Monoclinic Ba2SnSe2S2 from first principles

Ba2SnSe2S2 was derived from Ba2SiSe4 (P21/m) by replacing 50% of the Se by S in an ordered pattern, then replacing Si by Sn.

HSE06: hybrid DFT (VASP), gave the structure
G0W0@HSE06: many-body GW (VASP), at the HSE06 geometry

Computing times, on virtual CPUs of a shared Intel Xeon server
Method | k-points | One run
HSE06 (VASP) | 3×3×2 | not given
r2SCAN (VASP) | 4×4×3 | not given
GLLB-SC (GPAW) | 4×4×3 | 9.4 min on 2 CPUs
TASK (GPAW) | 4×4×3 | 20 min on 6 CPUs
r2SCAN50 (VASP) | 2×2×2 | not given
G0W0@HSE06 (VASP) | 2×2×1 | not given
evGW0@PBEsol (VASP) | 2×2×2 | not given
One run is the wall time to compute the 14-atom cell from scratch, at fixed geometry with those k-points, plus any analysis of its bands, orbitals and charges, which differs between methods. Semilocal runs correct the energies, forces and stresses of HSE06 (VASP) for a coarse k-mesh, and a single run's time leaves them out.

A machine-learned potential finds that this structure, once disturbed, distorts and gains at least 8 meV per atom. The G0W0@HSE06 gap is rough, as its basis and k-mesh aren't fully converged. The formation energy's elemental references include the S8 molecule. The HSE06 k-mesh is coarse, which can put its gap about 0.05 eV off.

data_Ba2SnSe2S2
_symmetry_space_group_name_H-M 'P21/m'
_symmetry_Int_Tables_number 11
_cell_length_a 7.266
_cell_length_b 7.31
_cell_length_c 8.918
_cell_angle_alpha 90
_cell_angle_beta 108.56
_cell_angle_gamma 90
loop_
_atom_site_label
_atom_site_fract_x
_atom_site_fract_y
_atom_site_fract_z
Sn1 0.7687 0.25 0.2018
S1 0.5691 0.25 0.3685
S2 0.4153 0.75 0.0725
Se1 0.0035 0.5124 0.2667
Ba1 0.2222 0.25 0.0541
Ba2 0.2851 0.25 0.5737

Property | HSE06 | G0W0@HSE06
Band gap (eV) | 2.81 | 3.45
Formation energy (eV/atom) | −1.543 | n/a
Volume per atom (Å³) | 32.08 | n/a

In HSE06 the gap is direct; the valence edge is mainly Se p. The self-consistent evGW0@PBEsol in the program VASP gives a band gap of 3.19 eV. r2SCAN50 typically makes a semiconductor's gap 2.2 eV too wide. The hybrid r2SCAN50 in the program VASP disagrees on the band gap, giving 5.29 eV. PBEsol in the program VASP disagrees on the band gap, giving 1.54 eV.

At 0 K, the machine-learned potential SevenNet-l3i5 finds it unstable, with imaginary vibration at the zone centre (down to 48i cm⁻¹).